Orthorhombic Ni6In2SnSb from first principles

The starting structure is that of Ni3InSb (P-6m2), with 1/2 of the Sb replaced by Sn in one ordered arrangement.

How was it computed?
VASP relaxed the cell in r2SCAN, with PBE PAW potentials (Ni, In_d, Sn_d, Sb), a 500 eV cutoff, Gaussian smearing of 0.1 eV. A copy was also relaxed with PBEsol (GPAW) and the machine-learned potential PET-OMat-S.

Computing times, on virtual CPUs of a shared Intel Xeon server
Method | k-points | One run
r2SCAN (VASP) | 7×6×4 | not given
r2SCAN (GPAW) | 7×6×4 | 5.7 min on 8 CPUs
PBEsol (GPAW) | 7×6×4 | 2.8 min on 8 CPUs
MGGAC (VASP) | 7×6×4 | not given
PET-OMat-S | n/a | under 1 s on 1 CPU
One run is the wall time to compute the 10-atom cell from scratch, at fixed geometry with those k-points, plus any analysis of its bands, orbitals and charges, which differs between methods.

The properties listed below are for a state with no moment on Ni. The density of states is a broadened average over interpolated bands, and can be 20% or more from the value at the Fermi level itself.

Where are the atoms?
data_Ni6In2SnSb
_symmetry_space_group_name_H-M 'Pmm2'
_symmetry_Int_Tables_number 25
_cell_length_a 4.154
_cell_length_b 5.147
_cell_length_c 7.209
_cell_angle_alpha 90
_cell_angle_beta 90
_cell_angle_gamma 90
loop_
_atom_site_label
_atom_site_fract_x
_atom_site_fract_y
_atom_site_fract_z
Ni1 0 0.2567 0.164
Ni2 0.5 0.5 0.9976
Ni3 0.5 0.2537 0.669
Ni4 0 0.5 0.5035
In1 0.5 0 0.0043
In2 0 0 0.4949
Sn1 0.5 0.5 0.3333
Sb1 0 0.5 0.8337

What does the calculation predict?
Property | r2SCAN | PBEsol | PET-OMat-S
Formation energy (eV/atom) | −0.122 | −0.168 | −0.130
Volume per atom (Å³) | 15.41 | 15.14 | 15.83
Bulk modulus (GPa) | n/a | n/a | 123
Density of states at E_F (states/eV per atom) | 0.59 | 0.60 | n/a

It has no band gap in r2SCAN, and the states at the Fermi level are mainly Ni d.

What is known of its stability?
At 0 K, PET-OMat-S finds no imaginary vibration in a supercell of 40 atoms.